Relaxed structures: Li2SiO3

One point defect at a time was put into Li2SiO3: Li vacancy; Li-on-Si antisite; O interstitial. The perfect cell has 48 atoms. Its lattice was held, and the atoms relaxed.

A neutral Li vacancy in Li2SiO3 (Cmc21), 48-atom cell, spin-polarized, relaxed in r2SCAN:
47
Lattice="5.3647 4.6644 0 -5.3647 4.6644 0 0 0 9.3527" pbc="T T T"
O 0.61 0.676 0.01
Si 0.915 2.316 0.046
O -0.609 3.007 0.007
Si 4.433 4.647 0.003
Si -0.915 4.662 0
O 0.624 5.339 0.021
Si 0.928 6.991 0.011
O -0.614 7.666 0.008
O -1.677 5.043 1.349
O 1.651 2.704 1.408
O 3.694 5.036 1.362
O 1.667 7.384 1.37
Li -1.843 2.307 1.627
Li -3.529 4.642 1.64
Li 1.833 4.647 1.635
Li -1.837 6.97 1.631
Li 0.834 6.948 3.041
Li 0.849 2.348 3.128
Li 4.512 4.621 3.054
Li -0.848 4.666 3.052
O -1.009 2.734 3.311
O 0.997 5.047 3.308
O -4.373 5.08 3.331
O -0.996 7.35 3.31
Si -1.778 2.317 4.643
O -3.314 3.003 4.565
O 2.083 3.026 4.59
O 3.302 5.335 4.619
Si 1.756 4.649 4.658
Si -3.606 4.652 4.66
O -2.086 5.348 4.684
Si -1.773 7.001 4.664
O -1.151 2.723 6.041
O 1.043 5.095 6.013
O -1.032 7.409 6.018
O -4.356 4.85 6.057
Li -0.773 4.565 6.315
Li 4.509 4.704 6.298
Li 0.835 7.028 6.305
Li -1.84 2.299 7.73
Li 1.845 4.611 7.677
Li -3.501 4.658 7.733
Li -1.822 6.951 7.684
O -1.635 5.039 7.984
O 3.694 5.043 8.003
O 1.675 7.385 8.015
O 1.778 2.746 8.129

A neutral Li vacancy in Li2SiO3 (Cmc21), 48-atom cell, spin-polarized, relaxed in LDA:
47
Lattice="5.2808 4.6034 0 -5.2808 4.6034 0 0 0 9.2275" pbc="T T T"
O 0.622 0.644 0.01
Si 0.918 2.287 0.037
O -0.621 2.944 0.008
Si -0.909 4.597 0
Si 4.355 4.584 0.002
O 0.638 5.247 0.018
Si 0.926 6.897 0.009
O -0.625 7.543 0.006
O -1.661 4.987 1.348
O 1.638 2.674 1.406
O 3.624 4.976 1.36
O 1.655 7.298 1.366
Li -1.803 2.28 1.601
Li -3.483 4.589 1.613
Li 1.796 4.582 1.611
Li -1.803 6.884 1.605
Li -0.845 4.604 3.013
Li 4.434 4.563 3.015
Li 0.833 6.863 3
Li 0.843 2.312 3.076
O -0.979 2.702 3.248
O -4.316 5.017 3.271
O 0.97 4.989 3.25
O -0.967 7.262 3.253
O -3.279 2.936 4.505
O 2.027 2.962 4.53
Si -1.735 2.282 4.584
Si -3.563 4.583 4.603
Si 1.718 4.584 4.6
O 3.273 5.239 4.564
O -2.032 5.253 4.623
Si -1.737 6.904 4.604
O 1.01 5.044 5.948
O -1.111 2.697 5.975
O -4.309 4.782 5.991
O -1.005 7.319 5.955
Li -0.778 4.521 6.227
Li 4.425 4.646 6.213
Li 0.838 6.96 6.216
Li -1.797 2.279 7.631
Li -3.46 4.614 7.631
Li 1.803 4.551 7.58
Li -1.787 6.868 7.593
O -1.623 4.983 7.863
O 3.622 4.99 7.881
O 1.665 7.302 7.892
O 1.761 2.72 7.996

A neutral Li-on-Si antisite in Li2SiO3 (Cmc21), 48-atom cell, spin-polarized, relaxed in r2SCAN:
48
Lattice="5.3647 4.6644 0 -5.3647 4.6644 0 0 0 9.3527" pbc="T T T"
O 0.624 0.691 0
Si 0.918 2.351 0
O -0.632 3.003 0
Si -0.945 4.65 0
Si 4.453 4.652 0
O 0.608 5.323 0
Si 0.938 6.972 0
O -0.59 7.668 0
O -1.694 5.047 1.347
O 1.702 7.342 1.349
O 1.65 2.755 1.365
O 3.705 5.017 1.362
Li -3.528 4.63 1.59
Li 1.847 4.686 1.584
Li -1.843 6.965 1.63
Li -1.794 2.287 1.654
Li 0.897 2.246 3.139
Li -1.021 4.574 3.078
Li 4.496 4.665 3.139
Li 0.943 7.292 3.09
O -0.953 2.716 3.305
O -4.314 4.901 3.303
O -0.978 7.269 3.325
O 0.607 5.413 3.455
Si -1.66 2.238 4.676
O 2.041 2.8 4.676
O -3.212 2.953 4.676
Si -3.553 4.587 4.676
Li 1.867 4.633 4.676
O -2.024 5.239 4.676
O 3.534 5.302 4.676
Si -1.809 6.909 4.676
O 0.607 5.413 5.898
O -0.953 2.716 6.047
O -4.314 4.901 6.05
O -0.978 7.269 6.028
Li 0.897 2.246 6.214
Li 4.496 4.665 6.214
Li -1.021 4.574 6.275
Li 0.943 7.292 6.263
Li -1.794 2.287 7.699
Li -1.843 6.965 7.723
Li -3.528 4.63 7.762
Li 1.847 4.686 7.768
O 1.65 2.755 7.987
O -1.694 5.047 8.006
O 3.705 5.017 7.991
O 1.702 7.342 8.004

A neutral Li-on-Si antisite in Li2SiO3 (Cmc21), 48-atom cell, spin-polarized, relaxed in LDA:
48
Lattice="5.2808 4.6034 0 -5.2808 4.6034 0 0 0 9.2275" pbc="T T T"
O 0.632 0.659 0
Si 0.915 2.318 0
O -0.643 2.94 0
Si -0.938 4.587 0
Si 4.369 4.587 0
O 0.62 5.231 0
Si 0.932 6.875 0
O -0.606 7.542 0
O -1.679 4.989 1.345
O 1.688 7.26 1.344
O 1.638 2.725 1.364
O 3.632 4.958 1.362
Li -1.763 2.258 1.622
Li -3.483 4.573 1.568
Li 1.797 4.634 1.614
Li -1.807 6.876 1.599
Li -0.986 4.51 3.035
Li 0.889 2.228 3.087
Li 4.428 4.612 3.083
Li 0.947 7.166 3.054
O -0.931 2.671 3.247
O -4.259 4.864 3.243
O -0.948 7.191 3.261
O 0.601 5.345 3.374
Si -1.64 2.199 4.614
O 1.998 2.757 4.614
O -3.183 2.91 4.614
Si -3.508 4.543 4.614
Li 1.785 4.584 4.614
O -1.966 5.157 4.614
O 3.471 5.203 4.614
Si -1.765 6.82 4.614
O 0.601 5.345 5.853
O -0.931 2.671 5.981
O -4.259 4.864 5.985
O -0.948 7.191 5.967
Li 0.889 2.228 6.141
Li 4.428 4.612 6.145
Li -0.986 4.51 6.193
Li 0.947 7.166 6.174
Li -1.763 2.258 7.605
Li 1.797 4.634 7.614
Li -1.807 6.876 7.628
Li -3.483 4.573 7.659
O 1.638 2.725 7.863
O -1.679 4.989 7.882
O 3.632 4.958 7.866
O 1.688 7.26 7.883

A neutral O interstitial in Li2SiO3 (Cmc21), 48-atom cell, relaxed in r2SCAN:
49
Lattice="5.3647 4.6644 0 -5.3647 4.6644 0 0 0 9.3527" pbc="T T T"
O -0.521 3.04 0.018
Si -0.868 4.679 0.043
Si 4.469 4.701 0.049
Si 0.946 7.043 0.049
O -0.593 7.71 0.003
Si 0.987 2.315 0.075
O 0.639 5.402 0.083
O 0.643 0.66 0.218
O 3.643 5.034 1.373
O -1.642 5.05 1.385
O 1.684 7.436 1.401
O 1.681 2.649 1.479
Li -1.849 2.304 1.633
Li 1.83 4.595 1.665
Li -3.511 4.681 1.67
Li -1.831 6.977 1.669
Li 0.818 2.276 3.076
Li -0.842 4.627 3.065
Li 4.504 4.63 3.053
Li 0.824 6.963 3.055
O -1.025 2.698 3.305
O -4.381 5.043 3.333
O 1.001 5.044 3.341
O -1.031 7.374 3.361
O -3.323 2.972 4.629
Si -1.783 2.316 4.651
O 2.031 3.005 4.703
Si -3.629 4.616 4.663
Si 1.748 4.667 4.696
O -2.102 5.328 4.695
O 3.298 5.326 4.683
Si -1.793 6.98 4.704
O -1.049 2.754 5.994
O -4.398 4.928 6.02
Li 0.732 2.213 6.054
O 1.028 5.093 6.053
O -1.064 7.36 6.071
Li 4.494 4.617 6.337
Li -0.82 4.663 6.313
Li 0.823 7.056 6.298
O 1.429 2.093 7.746
Li -3.484 4.661 7.726
Li 1.93 5.096 7.734
Li -1.721 2.428 7.756
Li -1.774 6.952 7.77
O -1.609 5.028 8.026
O 3.847 5.203 8.022
O 1.708 7.345 8.023
O 2.035 3.299 8.42

A neutral O interstitial in Li2SiO3 (Cmc21), 48-atom cell, relaxed in LDA:
49
Lattice="5.2808 4.6034 0 -5.2808 4.6034 0 0 0 9.2275" pbc="T T T"
O -0.531 2.974 0.018
Si -0.859 4.613 0.046
Si 4.386 4.635 0.043
O -0.608 7.584 0.007
Si 0.986 2.276 0.068
O 0.654 5.312 0.092
Si 0.941 6.951 0.055
O 0.656 0.621 0.197
O -1.627 4.991 1.384
O 3.578 4.983 1.37
O 1.673 7.353 1.403
O 1.672 2.614 1.47
Li -1.805 2.281 1.606
Li 1.795 4.534 1.638
Li -1.786 6.887 1.641
Li -3.46 4.627 1.654
Li 0.814 2.254 3.04
Li -0.839 4.572 3.03
Li 4.424 4.572 3.013
Li 0.819 6.872 3.014
O -0.998 2.675 3.246
O -4.328 4.99 3.279
O 0.974 4.985 3.276
O -1.001 7.286 3.3
Si -1.748 2.283 4.589
O -3.297 2.91 4.57
O 1.977 2.944 4.636
Si -3.583 4.554 4.605
Si 1.709 4.603 4.631
O -2.047 5.235 4.632
O 3.267 5.233 4.621
Si -1.755 6.886 4.64
O -1.025 2.729 5.93
Li 0.722 2.182 5.971
O -4.34 4.872 5.963
O 0.996 5.039 5.984
O -1.038 7.274 6.006
Li -0.819 4.605 6.227
Li 4.41 4.56 6.249
Li 0.815 6.967 6.216
O 1.438 2.068 7.618
Li -3.438 4.599 7.636
Li 1.888 5.045 7.629
Li -1.692 2.404 7.654
Li -1.748 6.857 7.669
O -1.592 4.964 7.905
O 3.771 5.147 7.896
O 1.691 7.253 7.902
O 2.006 3.278 8.292
